Relaxed structures: Si2GeN4

One point defect at a time was put into Si2GeN4: N vacancy (site 6 of 16); N vacancy (site 8 of 16). The perfect cell has 28 atoms. Its lattice was held, and the atoms relaxed.

A neutral N vacancy (site 6 of 16) in Si2GeN4 (P1), 28-atom cell, spin-polarized, relaxed in r2SCAN (VASP):
27
Lattice="-0.0194 -0.0262 -5.724 3.9409 -6.8244 -0.018 -3.9756 -6.8444 -0.0448" pbc="T T T"
N 0.026 -9.123 -4.957
Si 1.372 -10.171 -4.666
Ge -1.657 -9.783 -4.585
Si 0.187 -7.434 -4.648
N -1.27 -2.226 -4.461
N -1.2 -11.565 -4.44
N -1.473 -6.98 -4.373
N 1.013 -7.132 -3.158
N 1.224 -11.008 -3.12
N -3.87 -6.864 -3.063
Si -0.245 -11.977 -3.035
Ge 2.62 -7.979 -3.002
N -2.212 -9.261 -2.901
Si -2.286 -7.519 -2.928
N -0.001 -4.491 -2.051
Ge 0.179 -6.288 -1.787
Si -1.605 -3.88 -1.769
N -1.528 -6.853 -1.567
Si 1.399 -3.58 -1.562
N 2.661 -9.025 -1.522
N 3.766 -6.785 -0.162
N 1.015 -6.515 -0.166
N -2.264 -4.424 -0.236
N 1.125 -2.564 -0.163
Ge -2.395 -6.257 -0.073
Si 2.478 -5.573 -0.115
Si -0.384 -1.693 -0.118

A neutral N vacancy (site 6 of 16) in Si2GeN4 (P1), 28-atom cell, spin-polarized, relaxed in PBE (VASP):
27
Lattice="-0.0205 -0.028 -5.7694 3.9736 -6.8801 -0.0193 -4.0067 -6.8991 -0.0476" pbc="T T T"
N 0.028 -9.207 -4.994
Si 1.391 -10.253 -4.702
Si 0.179 -7.511 -4.674
Ge -1.679 -9.855 -4.642
N -1.241 -11.65 -4.466
N -1.267 -2.247 -4.505
N -1.491 -7.038 -4.412
N 1.018 -7.207 -3.18
N 1.243 -11.095 -3.143
N -3.92 -6.87 -3.055
Si -0.285 -12.016 -3.035
N -2.261 -9.31 -2.958
Ge 2.651 -8.04 -3.033
Si -2.323 -7.555 -2.957
N 0.024 -4.54 -2.069
Ge 0.186 -6.35 -1.797
Si -1.597 -3.918 -1.789
N -1.544 -6.898 -1.585
Si 1.458 -3.628 -1.628
N -1.274 -2.225 -1.529
N 1.015 -6.592 -0.156
N -2.277 -4.453 -0.243
N 1.154 -2.607 -0.206
N 3.799 -6.852 -0.141
Ge -2.414 -6.298 -0.076
Si 2.485 -5.656 -0.064
Si -0.367 -1.726 -0.134

A neutral N vacancy (site 8 of 16) in Si2GeN4 (P1), 28-atom cell, spin-polarized, relaxed in r2SCAN (VASP):
27
Lattice="-0.0194 -0.0262 -5.724 3.9409 -6.8244 -0.018 -3.9756 -6.8444 -0.0448" pbc="T T T"
N 0.05 -9.065 -4.97
Ge -1.604 -9.802 -4.658
Si 0.195 -7.347 -4.657
Si 1.333 -10.173 -4.632
N -1.197 -11.594 -4.431
N -1.468 -6.928 -4.36
N -1.261 -2.284 -4.426
N 1.097 -10.982 -3.093
N 0.997 -7.038 -3.142
Si -0.321 -11.986 -2.982
N -2.259 -9.223 -3.026
Ge 2.575 -7.974 -2.972
N -3.9 -6.849 -2.962
Si -2.282 -7.469 -2.927
Ge 0.148 -5.861 -1.847
Si -1.756 -3.962 -1.737
Si 1.495 -3.554 -1.734
N -1.473 -6.865 -1.564
N -1.182 -11.544 -1.532
N -1.216 -2.327 -1.535
N 0.982 -6.376 -0.185
N -2.323 -4.459 -0.175
N 1.145 -2.728 -0.24
N 3.812 -6.944 -0.079
Ge -2.378 -6.312 -0.086
Si 2.578 -5.726 -0.064
Si -0.353 -1.835 -0.105

A neutral N vacancy (site 8 of 16) in Si2GeN4 (P1), 28-atom cell, spin-polarized, relaxed in PBE (VASP):
27
Lattice="-0.0205 -0.028 -5.7694 3.9736 -6.8801 -0.0193 -4.0067 -6.8991 -0.0476" pbc="T T T"
N 0.052 -9.138 -5.011
Si 1.34 -10.258 -4.671
Ge -1.616 -9.877 -4.695
Si 0.2 -7.41 -4.693
N -1.2 -11.686 -4.471
N -1.276 -2.305 -4.466
N -1.478 -6.989 -4.398
N 1.006 -7.098 -3.17
N 1.106 -11.071 -3.119
Si -0.323 -12.083 -3.009
N -2.276 -9.295 -3.049
Ge 2.597 -8.041 -3.001
Si -2.3 -7.527 -2.953
N -3.93 -6.903 -2.989
Ge 0.154 -5.908 -1.861
Si -1.766 -4.001 -1.752
Si 1.501 -3.581 -1.745
N -1.486 -6.915 -1.581
N -1.219 -2.352 -1.552
N -1.195 -11.638 -1.549
N 0.992 -6.427 -0.184
N -2.341 -4.493 -0.177
N 1.153 -2.748 -0.24
N 3.84 -7.002 -0.08
Ge -2.398 -6.362 -0.089
Si 2.598 -5.773 -0.064
Si -0.357 -1.85 -0.109
